Relaxed structures: Zr2TaSnSe8

One point defect at a time was put into a sheet of Zr2TaSnSe8: Se vacancy (site 4 of 8); Sn-on-Se antisite (site 7 of 8); Ta-on-Zr antisite (site 1 of 2). The perfect cell has 36 atoms. Its lattice was held, and the atoms relaxed.

A sheet of Zr2TaSnSe8, relaxed in r2SCAN:
36
Lattice="11.1953 0 0 0 13.2851 0 0 0 16.2871" pbc="T T F"
Se 0 4.525 6.532
Se 3.732 4.525 6.532
Se 7.464 4.525 6.532
Se 1.866 0.946 6.636
Se 5.598 0.946 6.636
Se 9.329 0.946 6.636
Se 1.866 7.811 6.576
Se 5.598 7.811 6.576
Se 9.329 7.811 6.576
Se 0 11.137 6.576
Se 3.732 11.137 6.576
Se 7.464 11.137 6.576
Sn 1.866 3.358 8.092
Sn 5.598 3.358 8.092
Sn 9.329 3.358 8.092
Zr 1.866 9.959 8.136
Zr 5.598 9.959 8.136
Zr 9.329 9.959 8.136
Zr 0 6.687 8.192
Zr 3.732 6.687 8.192
Zr 7.464 6.687 8.192
Ta 0 13.207 8.152
Ta 3.732 13.207 8.152
Ta 7.464 13.207 8.152
Se 0 2.022 9.628
Se 3.732 2.022 9.628
Se 7.464 2.022 9.628
Se 1.866 5.576 9.746
Se 5.598 5.576 9.746
Se 9.329 5.576 9.746
Se 0 8.922 9.742
Se 3.732 8.922 9.742
Se 7.464 8.922 9.742
Se 1.866 12.203 9.705
Se 5.598 12.203 9.705
Se 9.329 12.203 9.705

A sheet of Zr2TaSnSe8, relaxed in PBEsol:
36
Lattice="10.9938 0 0 0 13.0664 0 0 0 16.2871" pbc="T T F"
Se 0 4.481 6.54
Se 3.665 4.481 6.54
Se 7.329 4.481 6.54
Se 0 10.918 6.528
Se 3.665 10.918 6.528
Se 7.329 10.918 6.528
Se 1.832 0.936 6.608
Se 5.497 0.936 6.608
Se 9.162 0.936 6.608
Se 1.832 7.683 6.569
Se 5.497 7.683 6.569
Se 9.162 7.683 6.569
Sn 1.832 3.311 8.119
Sn 5.497 3.311 8.119
Sn 9.162 3.311 8.119
Zr 1.832 9.799 8.142
Zr 5.497 9.799 8.142
Zr 9.162 9.799 8.142
Ta 0 12.936 8.101
Ta 3.665 12.936 8.101
Ta 7.329 12.936 8.101
Zr 0 6.605 8.215
Zr 3.665 6.605 8.215
Zr 7.329 6.605 8.215
Se 0 1.961 9.626
Se 3.665 1.961 9.626
Se 7.329 1.961 9.626
Se 1.832 12.006 9.706
Se 5.497 12.006 9.706
Se 9.162 12.006 9.706
Se 1.832 5.5 9.782
Se 5.497 5.5 9.782
Se 9.162 5.5 9.782
Se 0 8.795 9.777
Se 3.665 8.795 9.777
Se 7.329 8.795 9.777

A neutral Se vacancy (site 4 of 8) in a sheet of Zr2TaSnSe8, 36-atom cell, relaxed in r2SCAN:
35
Lattice="11.1953 0 0 0 13.2851 0 0 0 16.2871" pbc="T T F"
Se 0 4.351 6.355
Se 3.716 4.562 6.513
Se 7.479 4.562 6.513
Se 5.598 7.836 6.548
Se 3.887 11.212 6.519
Se 7.308 11.212 6.519
Se 1.79 7.882 6.595
Se 9.405 7.882 6.595
Se 0 11.131 6.555
Se 1.9 0.881 6.744
Se 9.295 0.881 6.744
Se 5.598 0.94 6.793
Zr 0 6.364 7.848
Zr 2.071 10.179 7.876
Zr 9.125 10.179 7.876
Sn 1.9 3.291 8.112
Sn 9.295 3.291 8.112
Sn 5.598 3.431 8.119
Zr 3.714 6.673 8.111
Zr 7.482 6.673 8.111
Zr 5.598 9.9 8.212
Ta 0 13.228 8.278
Ta 3.765 13.281 8.365
Ta 7.431 13.281 8.365
Se 0 1.94 9.713
Se 1.792 5.674 9.659
Se 5.598 5.699 9.731
Se 9.403 5.674 9.659
Se 3.616 8.957 9.669
Se 7.579 8.957 9.669
Se 1.84 12.047 9.745
Se 9.355 12.047 9.745
Se 3.72 1.951 9.802
Se 7.475 1.951 9.802
Se 5.598 12.118 9.807

A neutral Se vacancy (site 4 of 8) in a sheet of Zr2TaSnSe8, 36-atom cell, relaxed in PBEsol:
35
Lattice="10.9938 0 0 0 13.0664 0 0 0 16.2871" pbc="T T F"
Se 0 4.269 6.333
Se 3.639 4.502 6.502
Se 7.355 4.502 6.502
Se 5.497 7.728 6.537
Se 0 10.954 6.518
Se 3.816 11.021 6.509
Se 7.177 11.021 6.509
Se 1.754 7.766 6.574
Se 9.24 7.766 6.574
Se 1.861 0.86 6.73
Se 9.133 0.86 6.73
Se 5.497 0.918 6.763
Zr 0 6.255 7.841
Zr 2.019 10.015 7.907
Zr 8.975 10.015 7.907
Sn 1.866 3.231 8.123
Sn 9.127 3.231 8.123
Sn 5.497 3.377 8.114
Zr 3.649 6.601 8.107
Zr 7.344 6.601 8.107
Zr 5.497 9.779 8.23
Ta 0 12.929 8.278
Ta 3.696 13.02 8.338
Ta 7.298 13.02 8.338
Se 0 1.903 9.701
Se 1.761 5.577 9.666
Se 5.497 5.609 9.737
Se 9.233 5.577 9.666
Se 3.546 8.812 9.699
Se 7.447 8.812 9.699
Se 3.662 1.919 9.793
Se 7.332 1.919 9.793
Se 1.82 11.85 9.789
Se 5.497 11.928 9.85
Se 9.174 11.85 9.789

A neutral Sn-on-Se antisite (site 7 of 8) in a sheet of Zr2TaSnSe8, 36-atom cell, relaxed in r2SCAN:
36
Lattice="11.1953 0 0 0 13.2851 0 0 0 16.2871" pbc="T T F"
Se 11.025 4.847 6.209
Se 3.847 4.687 6.368
Se 11.132 10.941 6.438
Se 1.864 7.903 6.509
Se 9.226 7.877 6.518
Se 7.45 4.508 6.63
Se 5.603 7.839 6.551
Se 7.402 11.13 6.639
Se 9.277 0.899 6.699
Se 3.711 11.165 6.674
Se 5.502 0.928 6.841
Se 1.763 0.845 6.879
Sn 1.763 3.894 7.564
Ta 11.001 12.826 7.921
Zr 3.74 6.742 8.113
Zr 11.141 6.789 8.057
Zr 5.595 9.952 8.133
Sn 9.377 3.467 8.163
Zr 7.429 6.631 8.194
Zr 1.898 9.906 8.196
Zr 9.184 9.876 8.19
Sn 5.56 3.361 8.291
Ta 7.448 13.277 8.29
Ta 3.819 13.115 8.424
Sn 1.003 1.887 9.415
Se 1.813 5.659 9.612
Se 11.143 8.897 9.717
Se 1.684 12.098 9.708
Se 9.38 12.147 9.734
Se 7.542 1.914 9.797
Se 5.534 5.74 9.791
Se 9.352 5.738 9.757
Se 3.709 8.905 9.77
Se 7.405 8.927 9.81
Se 5.62 12.085 9.849
Se 3.599 1.774 10.009

A neutral Sn-on-Se antisite (site 7 of 8) in a sheet of Zr2TaSnSe8, 36-atom cell, relaxed in PBEsol:
36
Lattice="10.9938 0 0 0 13.0664 0 0 0 16.2871" pbc="T T F"
Se 10.789 4.793 6.184
Se 3.839 4.634 6.354
Se 10.936 10.723 6.432
Se 5.503 7.721 6.539
Se 1.839 7.776 6.488
Se 9.057 7.755 6.497
Se 7.31 4.461 6.609
Se 7.269 10.942 6.618
Se 9.117 0.895 6.705
Se 3.645 10.979 6.651
Se 5.41 0.921 6.836
Se 1.731 0.832 6.878
Sn 1.741 3.796 7.504
Ta 10.807 12.588 7.943
Zr 3.666 6.647 8.122
Zr 10.95 6.684 8.057
Sn 9.216 3.416 8.161
Zr 7.297 6.552 8.193
Zr 1.857 9.744 8.198
Zr 9.03 9.712 8.198
Zr 5.494 9.792 8.157
Sn 5.466 3.312 8.305
Ta 7.317 13.008 8.282
Ta 3.731 12.873 8.411
Sn 0.909 1.862 9.423
Se 1.778 5.51 9.6
Se 10.95 8.739 9.748
Se 1.654 11.899 9.747
Se 7.42 1.888 9.791
Se 9.186 5.648 9.771
Se 5.438 5.652 9.812
Se 3.639 8.755 9.8
Se 7.273 8.781 9.843
Se 9.206 11.935 9.771
Se 5.517 11.887 9.875
Se 3.529 1.798 9.953

A neutral Ta-on-Zr antisite (site 1 of 2) in a sheet of Zr2TaSnSe8, 36-atom cell, relaxed in r2SCAN:
36
Lattice="11.1953 0 0 0 13.2851 0 0 0 16.2871" pbc="T T F"
Se 0.017 4.584 6.491
Se 3.715 4.584 6.491
Se 7.464 4.574 6.474
Se 5.575 7.831 6.542
Se 9.352 7.831 6.542
Se 1.866 7.899 6.547
Se 0.09 11.118 6.644
Se 3.642 11.118 6.644
Se 7.464 11.141 6.58
Se 1.866 0.904 6.7
Se 5.581 0.887 6.69
Se 9.347 0.887 6.69
Sn 1.866 3.352 8.042
Sn 5.598 3.357 8.019
Sn 9.329 3.357 8.019
Zr 7.464 6.702 8.118
Ta 1.866 9.867 8.072
Zr 5.603 9.977 8.101
Zr 9.324 9.977 8.101
Zr 3.756 6.665 8.183
Zr 11.171 6.665 8.183
Ta 7.464 13.246 8.244
Ta 0.012 13.233 8.295
Ta 3.72 13.233 8.295
Se 0.008 2.003 9.671
Se 3.724 2.003 9.671
Se 7.464 1.997 9.652
Se 1.866 5.606 9.718
Se 5.607 5.62 9.712
Se 9.32 5.62 9.712
Se 7.464 8.929 9.709
Se 0.08 8.959 9.685
Se 3.652 8.959 9.685
Se 1.866 12.067 9.713
Se 5.598 12.154 9.751
Se 9.33 12.154 9.751

A neutral Ta-on-Zr antisite (site 1 of 2) in a sheet of Zr2TaSnSe8, 36-atom cell, relaxed in PBEsol:
36
Lattice="10.9938 0 0 0 13.0664 0 0 0 16.2871" pbc="T T F"
Se 0.015 4.534 6.502
Se 3.649 4.534 6.502
Se 7.329 4.518 6.492
Se 5.478 7.702 6.542
Se 9.181 7.702 6.542
Se 7.329 10.929 6.54
Se 5.484 0.887 6.647
Se 9.175 0.887 6.647
Se 1.832 7.783 6.574
Se 0.075 10.901 6.583
Se 3.59 10.901 6.583
Se 1.832 0.887 6.651
Sn 5.493 3.304 8.049
Sn 9.165 3.304 8.049
Sn 1.832 3.294 8.061
Ta 1.832 9.774 8.128
Zr 5.501 9.817 8.121
Zr 9.158 9.817 8.121
Zr 3.673 6.603 8.204
Zr 7.329 6.618 8.161
Zr 10.985 6.603 8.204
Ta 0.009 12.936 8.208
Ta 3.656 12.936 8.208
Ta 7.329 12.964 8.184
Se 0.006 1.948 9.638
Se 3.659 1.948 9.638
Se 7.329 1.947 9.637
Se 5.502 5.519 9.745
Se 9.156 5.519 9.745
Se 0.066 8.828 9.736
Se 3.599 8.828 9.736
Se 1.832 11.891 9.739
Se 1.832 5.508 9.751
Se 7.329 8.799 9.756
Se 5.493 11.962 9.757
Se 9.166 11.962 9.757
